Relaxed structures: KCa2O6I

In KCa2O6I, one K atom in 4 was replaced by Sr, Cs or Ba. All runs used one cell of 40 atoms, in which the atoms and the lattice relaxed.

KCa2O6I (R3), relaxed in r2SCAN:
{"group": "R3", "cell": {"a": 5.796, "c": 15.374}, "sites": [["Ca", "3a", 0, 0, 0.2693], ["Ca", "3a", 0, 0, 0.7851], ["I", "3a", 0, 0, 0.4733], ["K", "3a", 0, 0, 0.9972], ["O", "9b", 0.0071, 0.2782, 0.54], ["O", "9b", 0.0247, 0.7573, 0.3972]]}

KCa2O6I (R3), relaxed in PBEsol:
{"group": "R3", "cell": {"a": 5.782, "c": 15.356}, "sites": [["Ca", "3a", 0, 0, 0.2144], ["Ca", "3a", 0, 0, 0.7304], ["I", "3a", 0, 0, 0.5267], ["K", "3a", 0, 0, 0.0014], ["O", "9b", 0.0596, 0.3857, 0.1265], ["O", "9b", 0.0907, 0.6939, 0.2703]]}

KCa2O6I (R3), relaxed in r2SCAN+D3(BJ):
{"group": "R3", "cell": {"a": 5.777, "c": 15.257}, "sites": [["Ca", "3a", 0, 0, 0.2156], ["Ca", "3a", 0, 0, 0.7312], ["I", "3a", 0, 0, 0.5263], ["K", "3a", 0, 0, 0.0038], ["O", "9b", 0.0629, 0.3871, 0.126], ["O", "9b", 0.0888, 0.6892, 0.2695]]}

KCa2O6I (R3), relaxed in HSE06:
{"group": "R3", "cell": {"a": 5.794, "c": 15.455}, "sites": [["Ca", "3a", 0, 0, 0.2697], ["Ca", "3a", 0, 0, 0.7856], ["I", "3a", 0, 0, 0.4729], ["K", "3a", 0, 0, 0.9989], ["O", "9b", 0.0042, 0.2752, 0.5387], ["O", "9b", 0.0264, 0.7595, 0.3977]]}

Sr substituting for K in KCa2O6I (R3), 1 in 4, spin-polarized, relaxed in r2SCAN:
{"group": "R3", "cell": {"a": 11.608, "c": 15.32}, "sites": [["Ca", "3a", 0, 0, 0.2259], ["Ca", "3a", 0, 0, 0.7294], ["Ca", "9b", 0.0007, 0.4994, 0.2143], ["Ca", "9b", 0.1685, 0.8313, 0.0655], ["I", "3a", 0, 0, 0.5255], ["I", "9b", 0.0004, 0.5008, 0.5255], ["K", "9b", 0.1671, 0.8317, 0.336], ["O", "9b", 0.0059, 0.8662, 0.4584], ["O", "9b", 0.0068, 0.362, 0.4607], ["O", "9b", 0.0111, 0.133, 0.6016], ["O", "9b", 0.0124, 0.6354, 0.6025], ["O", "9b", 0.0238, 0.826, 0.7902], ["O", "9b", 0.0323, 0.2021, 0.9371], ["O", "9b", 0.1753, 0.4626, 0.9394], ["O", "9b", 0.1794, 0.6961, 0.7913], ["Sr", "3a", 0, 0, 0.0056]]}

Sr substituting for K in KCa2O6I (R3), 1 in 4, spin-polarized, relaxed in PBEsol:
{"group": "R3", "cell": {"a": 11.575, "c": 15.289}, "sites": [["Ca", "3a", 0, 0, 0.2251], ["Ca", "3a", 0, 0, 0.7294], ["Ca", "9b", 0.0005, 0.4995, 0.2142], ["Ca", "9b", 0.1684, 0.3369, 0.0651], ["I", "3a", 0, 0, 0.5258], ["I", "9b", 0.0004, 0.5007, 0.5253], ["K", "9b", 0.1671, 0.8315, 0.335], ["O", "9b", 0.0057, 0.8647, 0.4583], ["O", "9b", 0.0073, 0.361, 0.4604], ["O", "9b", 0.0128, 0.1344, 0.6028], ["O", "9b", 0.0133, 0.6363, 0.6033], ["O", "9b", 0.0224, 0.8256, 0.7898], ["O", "9b", 0.0311, 0.2016, 0.9379], ["O", "9b", 0.1761, 0.4637, 0.94], ["O", "9b", 0.1799, 0.6953, 0.7908], ["Sr", "3a", 0, 0, 0.0049]]}

Sr substituting for K in KCa2O6I (R3), 1 in 4, spin-polarized, relaxed in r2SCAN+D3(BJ):
{"group": "R3", "cell": {"a": 11.573, "c": 15.207}, "sites": [["Ca", "3a", 0, 0, 0.2271], ["Ca", "3a", 0, 0, 0.7298], ["Ca", "9b", 0.0007, 0.4993, 0.2149], ["Ca", "9b", 0.1683, 0.8312, 0.0661], ["I", "3a", 0, 0, 0.525], ["I", "9b", 0.0003, 0.5008, 0.5253], ["K", "9b", 0.1671, 0.8318, 0.3366], ["O", "9b", 0.0072, 0.8667, 0.4574], ["O", "9b", 0.0072, 0.3622, 0.46], ["O", "9b", 0.01, 0.1327, 0.6015], ["O", "9b", 0.0119, 0.6355, 0.6028], ["O", "9b", 0.0233, 0.8252, 0.7895], ["O", "9b", 0.0323, 0.2016, 0.9372], ["O", "9b", 0.1747, 0.4625, 0.9396], ["O", "9b", 0.1798, 0.6959, 0.791], ["Sr", "3a", 0, 0, 0.0064]]}

Cs substituting for K in KCa2O6I (R3), 1 in 4, relaxed in r2SCAN:
{"group": "R3", "cell": {"a": 11.651, "c": 15.658}, "sites": [["Ca", "3a", 0, 0, 0.2067], ["Ca", "3a", 0, 0, 0.7286], ["Ca", "9b", 0.0019, 0.5011, 0.21], ["Ca", "9b", 0.1688, 0.3389, 0.0631], ["Cs", "3a", 0, 0, 0.9966], ["I", "3a", 0, 0, 0.5271], ["I", "9b", 0.1669, 0.8322, 0.8626], ["K", "9b", 0.0055, 0.5027, 0.9939], ["O", "9b", 0.0046, 0.8657, 0.4611], ["O", "9b", 0.0122, 0.1335, 0.6014], ["O", "9b", 0.0248, 0.6367, 0.6065], ["O", "9b", 0.0284, 0.2292, 0.9377], ["O", "9b", 0.0314, 0.8401, 0.7996], ["O", "9b", 0.0363, 0.3403, 0.7942], ["O", "9b", 0.1536, 0.6894, 0.7987], ["O", "9b", 0.1921, 0.052, 0.2696]]}

Cs substituting for K in KCa2O6I (R3), 1 in 4, relaxed in PBEsol:
{"group": "R3", "cell": {"a": 11.62, "c": 15.618}, "sites": [["Ca", "3a", 0, 0, 0.2069], ["Ca", "3a", 0, 0, 0.7286], ["Ca", "9b", 0.0017, 0.5012, 0.2099], ["Ca", "9b", 0.1687, 0.3385, 0.0629], ["Cs", "3a", 0, 0, 0.9958], ["I", "3a", 0, 0, 0.5273], ["I", "9b", 0.1672, 0.8326, 0.8624], ["K", "9b", 0.005, 0.5025, 0.9927], ["O", "9b", 0.0042, 0.8642, 0.461], ["O", "9b", 0.014, 0.1349, 0.6026], ["O", "9b", 0.025, 0.6374, 0.607], ["O", "9b", 0.0273, 0.2283, 0.9386], ["O", "9b", 0.03, 0.8396, 0.7991], ["O", "9b", 0.0337, 0.3391, 0.794], ["O", "9b", 0.1554, 0.6892, 0.7979], ["O", "9b", 0.1914, 0.0514, 0.2705]]}

Cs substituting for K in KCa2O6I (R3), 1 in 4, relaxed in r2SCAN+D3(BJ):
{"group": "R3", "cell": {"a": 11.611, "c": 15.546}, "sites": [["Ca", "3a", 0, 0, 0.2059], ["Ca", "3a", 0, 0, 0.7287], ["Ca", "9b", 0.002, 0.5013, 0.2106], ["Ca", "9b", 0.1689, 0.3394, 0.0635], ["Cs", "3a", 0, 0, 0.996], ["I", "3a", 0, 0, 0.5266], ["I", "9b", 0.167, 0.8322, 0.8624], ["K", "9b", 0.0056, 0.5026, 0.9959], ["O", "9b", 0.0063, 0.8664, 0.4602], ["O", "9b", 0.0105, 0.133, 0.6013], ["O", "9b", 0.0236, 0.6364, 0.6068], ["O", "9b", 0.0285, 0.2293, 0.9383], ["O", "9b", 0.0305, 0.8396, 0.7994], ["O", "9b", 0.0352, 0.3387, 0.7934], ["O", "9b", 0.1541, 0.6897, 0.7977], ["O", "9b", 0.1916, 0.0508, 0.2694]]}

Cs substituting for K in KCa2O6I (R3), 1 in 4, relaxed in HSE06:
{"group": "R3", "cell": {"a": 11.654, "c": 15.708}, "sites": [["Ca", "3a", 0, 0, 0.2091], ["Ca", "3a", 0, 0, 0.729], ["Ca", "9b", 0.0017, 0.5016, 0.2101], ["Ca", "9b", 0.1684, 0.3379, 0.0627], ["Cs", "3a", 0, 0, 0.998], ["I", "3a", 0, 0, 0.5277], ["I", "9b", 0.1672, 0.8326, 0.8624], ["K", "9b", 0.0038, 0.5022, 0.9924], ["O", "9b", 0.002, 0.8652, 0.4625], ["O", "9b", 0.0142, 0.1335, 0.6014], ["O", "9b", 0.0239, 0.6354, 0.6055], ["O", "9b", 0.0288, 0.2274, 0.9362], ["O", "9b", 0.0326, 0.8397, 0.7996], ["O", "9b", 0.0369, 0.3407, 0.7949], ["O", "9b", 0.1546, 0.6905, 0.7996], ["O", "9b", 0.191, 0.4726, 0.9359]]}

Ba substituting for K in KCa2O6I (R3), 1 in 4, relaxed in r2SCAN:
{"group": "R3", "cell": {"a": 11.649, "c": 15.513}, "sites": [["Ba", "3a", 0, 0, 0.998], ["Ca", "3a", 0, 0, 0.2213], ["Ca", "3a", 0, 0, 0.7273], ["Ca", "9b", 0.0027, 0.5008, 0.2107], ["Ca", "9b", 0.1691, 0.3404, 0.0648], ["I", "3a", 0, 0, 0.5255], ["I", "9b", 0.1667, 0.8331, 0.8605], ["K", "9b", 0.1649, 0.8313, 0.3321], ["O", "9b", 0.0021, 0.3612, 0.4609], ["O", "9b", 0.0062, 0.8667, 0.4588], ["O", "9b", 0.0109, 0.1327, 0.6005], ["O", "9b", 0.0215, 0.637, 0.6054], ["O", "9b", 0.0254, 0.8326, 0.7945], ["O", "9b", 0.0279, 0.2128, 0.938], ["O", "9b", 0.1694, 0.6917, 0.7951], ["O", "9b", 0.182, 0.4669, 0.9393]]}

Ba substituting for K in KCa2O6I (R3), 1 in 4, relaxed in PBEsol:
{"group": "R3", "cell": {"a": 11.614, "c": 15.466}, "sites": [["Ba", "3a", 0, 0, 0.9986], ["Ca", "3a", 0, 0, 0.2215], ["Ca", "3a", 0, 0, 0.7275], ["Ca", "9b", 0.0024, 0.5009, 0.2107], ["Ca", "9b", 0.1688, 0.34, 0.0644], ["I", "3a", 0, 0, 0.5258], ["I", "9b", 0.1667, 0.8332, 0.8602], ["K", "9b", 0.1651, 0.8309, 0.3312], ["O", "9b", 0.003, 0.3602, 0.4605], ["O", "9b", 0.0058, 0.8651, 0.4587], ["O", "9b", 0.0128, 0.1343, 0.6018], ["O", "9b", 0.0217, 0.6377, 0.606], ["O", "9b", 0.0239, 0.8315, 0.7937], ["O", "9b", 0.027, 0.2114, 0.9385], ["O", "9b", 0.1709, 0.6912, 0.7944], ["O", "9b", 0.182, 0.4675, 0.9401]]}

Ba substituting for K in KCa2O6I (R3), 1 in 4, relaxed in r2SCAN+D3(BJ):
{"group": "R3", "cell": {"a": 11.611, "c": 15.406}, "sites": [["Ba", "3a", 0, 0, 0.9986], ["Ca", "3a", 0, 0, 0.2219], ["Ca", "3a", 0, 0, 0.7274], ["Ca", "9b", 0.0028, 0.5008, 0.211], ["Ca", "9b", 0.1691, 0.3405, 0.0652], ["I", "3a", 0, 0, 0.525], ["I", "9b", 0.1666, 0.833, 0.8603], ["K", "9b", 0.1648, 0.8313, 0.3329], ["O", "9b", 0.0028, 0.3616, 0.4602], ["O", "9b", 0.0075, 0.8672, 0.4579], ["O", "9b", 0.0095, 0.1324, 0.6004], ["O", "9b", 0.021, 0.6371, 0.6058], ["O", "9b", 0.0247, 0.8319, 0.794], ["O", "9b", 0.0279, 0.2127, 0.9383], ["O", "9b", 0.1697, 0.6914, 0.7948], ["O", "9b", 0.1814, 0.467, 0.9395]]}

Ba substituting for K in KCa2O6I (R3), 1 in 4, relaxed in HSE06:
{"group": "R3", "cell": {"a": 11.645, "c": 15.578}, "sites": [["Ba", "3a", 0, 0, 0.9978], ["Ca", "3a", 0, 0, 0.2215], ["Ca", "3a", 0, 0, 0.7274], ["Ca", "9b", 0.0025, 0.5009, 0.2106], ["Ca", "9b", 0.1691, 0.3404, 0.0643], ["I", "3a", 0, 0, 0.5263], ["I", "9b", 0.1667, 0.3334, 0.8606], ["K", "9b", 0.1654, 0.8308, 0.3306], ["O", "9b", 0.0015, 0.3616, 0.4621], ["O", "9b", 0.004, 0.8663, 0.4604], ["O", "9b", 0.0127, 0.1328, 0.6006], ["O", "9b", 0.0207, 0.636, 0.6044], ["O", "9b", 0.0271, 0.8331, 0.7953], ["O", "9b", 0.0288, 0.2123, 0.9371], ["O", "9b", 0.1693, 0.6933, 0.7957], ["O", "9b", 0.1814, 0.4659, 0.9387]]}
